Relaxed structures: SiTe2

In SiTe2, every Si atom was replaced by Ge or Sn. Each began in the structure of SiTe2, and the atoms and the lattice relaxed within its symmetry.

SiTe2 (P-3m1), relaxed in LDA (GPAW):
{"group": "P-3m1", "cell": {"a": 3.713, "c": 6.522}, "sites": [["Si", "1a", 0, 0, 0], ["Te", "2d", "1/3", "2/3", 0.2492]]}

GeTe2 (P-3m1), relaxed in r2SCAN+rVV10 (our DFT code):
{"group": "P-3m1", "cell": {"a": 4.122, "c": 5.535}, "sites": [["Ge", "1a", 0, 0, 0], ["Te", "2d", "1/3", "2/3", 0.2969]]}

SnTe2 (P-3m1), relaxed in r2SCAN+rVV10 (our DFT code):
{"group": "P-3m1", "cell": {"a": 4.251, "c": 5.911}, "sites": [["Sn", "1a", 0, 0, 0], ["Te", "2d", "1/3", "2/3", 0.2947]]}

SnTe2 (P-3m1), relaxed in SCAN+rVV10 (VASP) (doubtful: it relaxed to a cell whose proportions differ from the given one's by over 8%):
{"group": "P-3m1", "cell": {"a": 4.343, "c": 5.579}, "sites": [["Sn", "1a", 0, 0, 0], ["Te", "2d", "1/3", "2/3", 0.3123]]}

GeTe2 (P-3m1), held on the lattice of SiTe2, relaxed in r2SCAN+rVV10 (our DFT code):
{"group": "P-3m1", "cell": {"a": 3.784, "c": 6.76}, "sites": [["Ge", "1a", 0, 0, 0], ["Te", "2d", "1/3", "2/3", 0.256]]}

GeTe2 (P-3m1), held on the lattice of SiTe2, relaxed in rVV10 (our DFT code):
{"group": "P-3m1", "cell": {"a": 3.84, "c": 6.732}, "sites": [["Ge", "1a", 0, 0, 0], ["Te", "2d", "1/3", "2/3", 0.2747]]}

GeTe2 (P-3m1), held on the lattice of SiTe2, relaxed in SCAN+rVV10 (VASP):
{"group": "P-3m1", "cell": {"a": 3.767, "c": 6.815}, "sites": [["Ge", "1a", 0, 0, 0], ["Te", "2d", "1/3", "2/3", 0.2567]]}

GeTe2 (P-3m1), held on the lattice of SiTe2, relaxed in LDA (CP2K):
{"group": "P-3m1", "cell": {"a": 3.744, "c": 6.628}, "sites": [["Ge", "1a", 0, 0, 0], ["Te", "2d", "1/3", "2/3", 0.2666]]}
